Relaxed structures: TiMoN

Films of TiMoN with (110) faces were cut to different thicknesses. Each has the bulk's composition, and bare surfaces. Indices refer to the conventional cell of the ordered crystal (Imma). On the tetragonal axes of the simpler crystal in which Ti and Mo aren't told apart, (110) is of the type {110}. The in-plane lattice was held at the bulk's, and all atoms relaxed.

The (110) surface of TiMoN (Imma), 4.5 Å film, relaxed in PBEsol (VASP):
9
Lattice="4.9927 0.0014 0 -1.4631 4.7736 0 0 0 15.9675" pbc="T T F"
N 1.269 0.022 6.49
Ti -0.271 1.099 6.547
Mo 1.357 3.676 6.754
Ti 2.146 1.11 7.984
N 0.507 2.321 7.984
Mo 3.783 3.592 7.984
Mo 4.454 1.112 9.214
Ti 1.447 3.423 9.421
N 2.928 2.267 9.478

The (110) surface of TiMoN (Imma), 5.9 Å film, relaxed in PBEsol (VASP):
12
Lattice="4.9927 0.0014 0 -1.4631 4.7736 0 0 0 17.4513" pbc="T T F"
N 1.261 0.078 6.471
Ti -0.249 1.16 6.525
Mo 1.276 3.65 6.743
Mo 3.758 3.583 7.89
Ti 2.153 1.146 8
N 0.447 2.274 7.998
N 2.99 2.375 9.454
Ti 1.284 3.503 9.451
Mo -0.322 1.066 9.561
Mo 2.161 0.999 10.709
Ti 3.686 3.489 10.926
N 2.176 4.571 10.98

The (110) surface of TiMoN (Imma), 7.4 Å film, relaxed in PBEsol (VASP):
15
Lattice="4.9927 0.0014 0 -1.4631 4.7736 0 0 0 18.9351" pbc="T T F"
N 1.26 0.065 6.47
Ti -0.233 1.164 6.506
Mo 1.282 3.654 6.742
Mo 3.787 3.584 7.908
Ti 2.154 1.142 8.005
N 0.475 2.282 7.985
Mo -0.312 1.032 9.468
N 2.99 2.283 9.468
Ti 1.349 3.496 9.468
Ti 3.836 3.417 10.93
N 2.253 4.688 10.95
Mo 1.981 1.14 11.027
Mo 1.178 3.514 12.193
Ti 4.578 0.919 12.43
N -0.389 4.586 12.465
